Relaxed structures from a DFT study of Y on Be's site in BeO (P63mc)

They can include metastable forms and reference structures, such as a clean host or a free molecule. Learned potentials proposed many of the starting structures, and made any amorphous part.

A periodic cell (Be51O52Y, charge -2, atomic moments summing to 0.7 μB), relaxed in r2SCAN:
104
Lattice="6.7271 6.991 0 -2.6908 9.3213 0 4.0363 2.3303 8.741" pbc="T T T"
Be -1.27 8.455 0.001
Be 0.108 10.811 0.011
Be 1.408 4.062 0.069
Be 5.327 11.079 0.059
O 5.374 6.228 1.649
O 4.04 8.56 1.639
O 2.704 10.88 1.647
O 1.363 3.93 1.697
O 4.04 3.878 1.661
O 0.012 6.217 1.654
O 2.717 6.239 1.664
O -1.342 8.535 1.654
O 1.348 8.55 1.651
O 0.016 10.855 1.658
O 5.356 10.924 1.693
O 4.026 13.235 1.652
O 6.737 8.595 1.858
Be 2.687 3.098 2.176
Be 4.045 5.43 2.212
Be 1.365 5.471 2.209
Be 0.005 7.772 2.196
Be 2.703 7.783 2.192
Be 5.393 7.795 2.208
Be -1.352 10.102 2.212
Be 1.357 10.098 2.19
Be 4.041 10.111 2.194
Be 6.723 10.136 2.233
Be 2.696 12.434 2.186
Be 5.384 12.465 2.203
Be 4.032 14.782 2.19
O 2.646 3.074 3.784
O 1.37 5.461 3.838
O 8.072 7.743 3.84
O 0.017 7.762 3.827
O 2.704 7.781 3.829
O 5.363 7.78 3.839
O 1.353 10.093 3.819
O 4.05 10.099 3.83
O 2.719 12.413 3.802
O 5.405 12.448 3.828
O 4.033 14.768 3.819
O 4.046 5.41 3.86
O 6.715 10.141 3.863
Be 1.343 3.9 4.35
Be 4.015 3.792 4.383
Be 2.725 6.221 4.391
Be 5.395 6.232 4.385
Be 1.348 8.546 4.375
Be 4.043 8.554 4.387
Be 6.734 8.554 4.354
Be -0.015 10.84 4.365
Be 2.698 10.868 4.381
Be 5.378 10.898 4.385
Be 4.053 13.225 4.354
Be 6.751 13.216 4.388
Be 5.378 15.521 4.426
O 3.937 3.429 5.872
O 4.102 13.174 5.941
O 2.709 6.286 6.003
O 5.422 6.381 5.968
O 1.356 8.546 6.006
O 4.055 8.561 6.027
O 6.755 8.591 6.005
O 2.722 10.786 5.986
O 5.378 10.89 6.024
O 8.038 10.897 5.964
O 6.778 13.202 6.021
O 5.447 15.521 5.99
O 6.662 17.737 5.975
Be 9.286 9.964 6.434
Be 8.044 7.662 6.532
Be 1.338 10.108 6.514
Be 6.722 10.125 6.539
Be 2.739 12.473 6.497
Be 5.416 12.457 6.54
Be 6.703 14.768 6.534
Be 2.684 7.818 6.557
Be 5.436 7.843 6.552
Be 4.039 10.098 6.562
Be 8.17 12.423 6.556
Be 6.107 5.124 6.749
Be 4.129 5.696 6.7
O 9.024 9.855 8.055
O 3.11 12.146 8.121
O 8.022 7.667 8.213
O 2.599 7.926 8.209
O 5.482 7.888 8.21
O 4.085 10.018 8.215
O 6.67 10.14 8.201
O 5.5 12.44 8.204
O 8.142 12.443 8.224
O 6.726 14.764 8.213
O 8.041 17.153 8.194
Y 4.056 3.99 8.326
O 6.681 5.397 8.296
O 4.028 6.108 8.283
Be 4.063 8.528 8.732
Be 9.321 8.473 8.722
Be 6.771 8.593 8.735
Be 5.369 10.878 8.73
Be 7.995 10.861 8.721
Be 6.779 13.217 8.734
Be 5.347 15.483 8.723
Be 8.021 15.615 8.735
